Relaxed structures: TiMoSi

Films of TiMoSi with (10-10) faces were cut to different thicknesses. Each has the bulk's composition, and bare surfaces. Indices refer to the conventional cell of the ordered crystal (P-62m). The in-plane lattice was held at the bulk's, and all atoms relaxed.

TiMoSi (P-62m), relaxed in r2SCAN:
{"group": "P-62m", "cell": {"a": 6.903, "c": 3.27}, "sites": [["Mo", "3f", 0, 0.7353, 0], ["Si", "1b", 0, 0, 0.5], ["Si", "2c", "1/3", "2/3", 0], ["Ti", "3g", 0, 0.3907, 0.5]]}

The (10-10) surface of TiMoSi (P-62m), 5.9 Å film, relaxed in r2SCAN:
9
Lattice="6.9031 0 0 0 3.2705 0 0 0 17.6616" pbc="T T F"
Ti 4.826 1.635 6.722
Si 0.056 0 6.807
Mo 2.51 0 7.251
Mo 5.241 0 8.831
Ti 0.762 1.635 8.831
Si 3.376 1.635 8.831
Mo 2.51 0 10.411
Si 0.056 0 10.854
Ti 4.826 1.635 10.939

The (10-10) surface of TiMoSi (P-62m), 5.9 Å film, relaxed in PBEsol:
9
Lattice="6.8703 0 0 0 3.2437 0 0 0 17.6616" pbc="T T F"
Ti 4.789 1.622 6.725
Si 0.052 0 6.81
Mo 2.5 0 7.262
Mo 5.228 0 8.831
Ti 0.763 1.622 8.831
Si 3.373 1.622 8.831
Mo 2.5 0 10.399
Si 0.052 0 10.852
Ti 4.789 1.622 10.937

The (10-10) surface of TiMoSi (P-62m), 11.9 Å film, relaxed in r2SCAN:
18
Lattice="6.9031 0 0 0 3.2705 0 0 0 23.6097" pbc="T T F"
Ti 4.814 1.635 6.685
Si 0.102 0 6.888
Mo 2.548 0 7.168
Mo 5.249 0 8.781
Si 3.401 1.635 8.805
Ti 0.752 1.635 8.94
Mo 2.525 0 10.365
Si 6.869 0 10.84
Ti 4.803 1.635 11.149
Ti 1.352 1.635 12.461
Si 3.418 0 12.77
Mo 5.976 0 13.245
Ti 4.204 1.635 14.67
Mo 1.798 0 14.829
Si 6.852 1.635 14.805
Mo 6 0 16.442
Si 3.553 0 16.722
Ti 1.363 1.635 16.924

The (10-10) surface of TiMoSi (P-62m), 11.9 Å film, relaxed in PBEsol:
18
Lattice="6.8703 0 0 0 3.2437 0 0 0 23.6097" pbc="T T F"
Ti 4.785 1.622 6.71
Si 0.1 0 6.905
Mo 2.541 0 7.188
Mo 5.23 0 8.796
Si 3.388 1.622 8.824
Ti 0.747 1.622 8.95
Mo 2.509 0 10.376
Si 6.835 0 10.844
Ti 4.782 1.622 11.159
Ti 1.347 1.622 12.451
Si 3.4 0 12.766
Mo 5.944 0 13.234
Ti 4.183 1.622 14.66
Mo 1.795 0 14.814
Si 6.823 1.622 14.786
Mo 5.976 0 16.422
Si 3.535 0 16.705
Ti 1.349 1.622 16.9

The (10-10) surface of TiMoSi (P-62m), 17.8 Å film, relaxed in r2SCAN:
27
Lattice="6.9031 0 0 0 3.2705 0 0 0 29.5579" pbc="T T F"
Ti 4.833 1.635 6.671
Si 0.125 0 6.871
Mo 2.568 0 7.151
Mo 5.27 0 8.759
Si 3.421 1.635 8.786
Ti 0.779 1.635 8.923
Mo 2.54 0 10.351
Si 6.878 0 10.821
Ti 4.803 1.635 11.13
Ti 1.319 1.635 12.447
Si 3.418 0 12.783
Mo 5.956 0 13.202
Mo 1.789 0 14.779
Ti 4.17 1.635 14.779
Si 6.866 1.635 14.779
Mo 5.956 0 16.356
Si 3.418 0 16.775
Ti 1.319 1.635 17.11
Ti 4.803 1.635 18.428
Si 6.878 0 18.737
Mo 2.54 0 19.207
Ti 0.779 1.635 20.634
Mo 5.27 0 20.799
Si 3.421 1.635 20.772
Mo 2.568 0 22.407
Si 0.125 0 22.687
Ti 4.833 1.635 22.887

The (10-10) surface of TiMoSi (P-62m), 17.8 Å film, relaxed in PBEsol:
27
Lattice="6.8703 0 0 0 3.2437 0 0 0 29.5579" pbc="T T F"
Ti 4.802 1.622 6.707
Si 0.121 0 6.9
Mo 2.559 0 7.184
Mo 5.25 0 8.789
Si 3.407 1.622 8.819
Ti 0.772 1.622 8.946
Mo 2.524 0 10.374
Si 6.845 0 10.838
Ti 4.78 1.622 11.152
Ti 1.319 1.622 12.452
Si 3.403 0 12.791
Mo 5.928 0 13.208
Mo 1.785 0 14.779
Ti 4.146 1.622 14.779
Si 6.837 1.622 14.779
Mo 5.928 0 16.35
Si 3.403 0 16.767
Ti 1.319 1.622 17.105
Ti 4.78 1.622 18.406
Si 6.845 0 18.72
Mo 2.524 0 19.184
Ti 0.772 1.622 20.612
Si 3.407 1.622 20.739
Mo 5.25 0 20.769
Mo 2.559 0 22.374
Si 0.121 0 22.658
Ti 4.802 1.622 22.85
